Relaxed structures: BiSbSeTe2

Sheets with different numbers of (001) layers were taken from layered BiSbSeTe2, stacked as in the bulk. Indices refer to the conventional cell of the ordered crystal (Cm). On the hexagonal axes of the simpler crystal in which Sb and Bi aren't told apart, (001) is of the type {0001}. Each sheet stands free in vacuum, and its atoms and in-plane lattice relaxed.

BiSbSeTe2 (Cm), relaxed in r2SCAN+D3(BJ):
{"group": "Cm", "cell": {"a": 22.108, "b": 4.247, "c": 10.499, "beta": 103.58}, "sites": [["Bi", "2a", 0.0357, 0, 0.321], ["Bi", "2a", 0.2027, 0.5, 0.3228], ["Bi", "2a", 0.464, 0.5, 0.6793], ["Sb", "2a", 0.1318, 0.5, 0.6787], ["Sb", "2a", 0.2978, 0, 0.6765], ["Sb", "2a", 0.3684, 0, 0.3233], ["Se", "2a", 0.0003, 0.5, 0.5018], ["Se", "2a", 0.1667, 0, 0.5018], ["Se", "2a", 0.3336, 0.5, 0.5016], ["Te", "2a", 0.0717, 0.5, 0.1456], ["Te", "2a", 0.0981, 0, 0.8479], ["Te", "2a", 0.2424, 0, 0.1512], ["Te", "2a", 0.2606, 0.5, 0.8424], ["Te", "2a", 0.4024, 0.5, 0.155], ["Te", "2a", 0.4241, 0, 0.8513]]}

BiSbSeTe2 (Cm), relaxed in rVV10:
{"group": "Cm", "cell": {"a": 22.601, "b": 4.345, "c": 10.427, "beta": 103.95}, "sites": [["Bi", "2a", 0.0355, 0, 0.3161], ["Bi", "2a", 0.2978, 0, 0.6821], ["Bi", "2a", 0.4647, 0.5, 0.6835], ["Sb", "2a", 0.132, 0.5, 0.6817], ["Sb", "2a", 0.2018, 0.5, 0.3183], ["Sb", "2a", 0.3678, 0, 0.3165], ["Se", "2a", 0.1664, 0, 0.4984], ["Se", "2a", 0.3334, 0.5, 0.4988], ["Se", "2a", 0.4997, 0, 0.4983], ["Te", "2a", 0.0746, 0.5, 0.1396], ["Te", "2a", 0.0982, 0, 0.8542], ["Te", "2a", 0.2385, 0, 0.1482], ["Te", "2a", 0.2588, 0.5, 0.8579], ["Te", "2a", 0.4014, 0.5, 0.1431], ["Te", "2a", 0.4292, 0, 0.8633]]}

A sheet of BiSbSeTe2 (Cm), 1 layer, relaxed in r2SCAN+D3(BJ):
15
Lattice="4.2357 0 0 -2.1178 11.0243 0 0 0 20.3225" pbc="T T F"
Te 2.118 1.225 6.549
Te 0 4.966 6.605
Te 2.118 8.494 6.633
Bi 0 0.002 8.339
Sb 0 7.326 8.35
Bi 2.118 3.671 8.363
Se 0 2.442 10.2
Se 2.118 6.128 10.191
Se 0 9.803 10.195
Sb 2.118 1.242 12.017
Sb 0 4.916 11.991
Bi 2.118 8.567 12.009
Te 0 0.082 13.743
Te 2.118 3.686 13.689
Te 0 7.269 13.77

A sheet of BiSbSeTe2 (Cm), 1 layer, relaxed in rVV10:
15
Lattice="4.3087 0 0 -2.1543 11.2076 0 0 0 20.3225" pbc="T T F"
Te 2.154 1.244 6.479
Te 0 5.045 6.531
Te 2.154 8.638 6.56
Bi 0 -0.001 8.299
Bi 2.154 3.732 8.319
Sb 0 7.45 8.312
Se 0 2.484 10.197
Se 2.154 6.23 10.19
Se 0 9.967 10.193
Sb 0 4.996 12.034
Sb 2.154 1.262 12.055
Bi 2.154 8.713 12.052
Te 0 0.08 13.815
Te 2.154 3.746 13.764
Te 0 7.397 13.843

A sheet of BiSbSeTe2 (Cm), 2 layers, relaxed in r2SCAN+D3(BJ):
30
Lattice="4.242 0 0 -2.121 11.0371 0 0 0 30.4378" pbc="T T F"
Te 2.121 1.226 6.498
Te 0 4.974 6.553
Te 2.121 8.503 6.584
Bi 0 0.004 8.284
Bi 2.121 3.679 8.305
Sb 0 7.337 8.297
Se 0 2.445 10.14
Se 2.121 6.134 10.134
Se 0 9.812 10.139
Sb 2.121 1.246 11.946
Sb 0 4.92 11.921
Bi 2.121 8.578 11.947
Te 2.121 3.688 13.618
Te 0 0.086 13.676
Te 0 7.275 13.708
Te 0 9.81 16.725
Te 0 2.525 16.786
Te 2.121 6.048 16.821
Bi 2.121 1.225 18.541
Sb 0 4.882 18.541
Bi 2.121 8.584 18.519
Se 2.121 3.681 20.367
Se 0 7.364 20.368
Se 2.121 11.032 20.37
Sb 0 2.464 22.163
Bi 2.121 6.122 22.182
Sb 0 9.826 22.186
Te 2.121 1.235 23.855
Te 0 4.823 23.938
Te 2.121 8.668 23.908

A sheet of BiSbSeTe2 (Cm), 2 layers, relaxed in rVV10:
30
Lattice="4.3253 0 0 -2.1627 11.2492 0 0 0 30.4378" pbc="T T F"
Te 2.163 1.248 6.459
Te 0 5.067 6.511
Te 2.163 8.67 6.543
Bi 0 0.003 8.27
Bi 2.163 3.75 8.287
Sb 0 7.481 8.284
Se 0 2.491 10.161
Se 2.163 6.248 10.16
Se 0 10 10.163
Sb 2.163 1.267 12.007
Sb 0 5.011 11.987
Bi 2.163 8.745 12.008
Te 2.163 3.756 13.719
Te 0 0.076 13.773
Te 0 7.424 13.805
Te 0 9.999 16.631
Te 0 2.569 16.688
Te 2.163 6.175 16.722
Bi 2.163 1.249 18.477
Sb 0 4.98 18.478
Bi 2.163 8.748 18.46
Se 2.163 3.755 20.34
Se 0 7.506 20.342
Se 2.163 11.246 20.341
Sb 0 2.51 22.179
Bi 2.163 6.241 22.199
Sb 0 10.013 22.197
Te 2.163 1.258 23.899
Te 2.163 8.831 23.948
Te 0 4.922 23.98
